Relaxed structures: Nb2Co2GaSb

In Nb2Co2GaSb, a fraction x of the Sb atoms was replaced by Bi. Every composition used one cell of 12 atoms with 2 of these sites, and the atoms and the lattice relaxed.

Nb4Co4Ga2BiSb (I-4), relaxed in PBEsol (our DFT code):
{"group": "I-4", "cell": {"a": 5.819, "c": 11.596}, "sites": [["Bi", "2d", 0, 0.5, 0.75], ["Co", "8g", 0.2434, 0.7454, 0.1236], ["Ga", "2a", 0, 0, 0], ["Ga", "2c", 0, 0.5, 0.25], ["Nb", "4e", 0, 0, 0.2429], ["Nb", "4f", 0, 0.5, 0.0085], ["Sb", "2b", 0, 0, 0.5]]}

Nb4Co4Ga2BiSb (I-4), relaxed in r2SCAN (our DFT code):
{"group": "I-4", "cell": {"a": 5.852, "c": 11.663}, "sites": [["Bi", "2d", 0, 0.5, 0.75], ["Co", "8g", 0.2432, 0.7453, 0.1236], ["Ga", "2a", 0, 0, 0], ["Ga", "2c", 0, 0.5, 0.25], ["Nb", "4e", 0, 0, 0.2425], ["Nb", "4f", 0, 0.5, 0.0091], ["Sb", "2b", 0, 0, 0.5]]}

Nb4Co4Ga2BiSb (I-4), relaxed in vdW-DF2 (VASP):
{"group": "I-4", "cell": {"a": 6.033, "c": 12.019}, "sites": [["Bi", "2d", 0, 0.5, 0.75], ["Co", "8g", 0.24, 0.7451, 0.1235], ["Ga", "2a", 0, 0, 0], ["Ga", "2c", 0, 0.5, 0.25], ["Nb", "4e", 0, 0, 0.2417], ["Nb", "4f", 0, 0.5, 0.0098], ["Sb", "2b", 0, 0, 0.5]]}
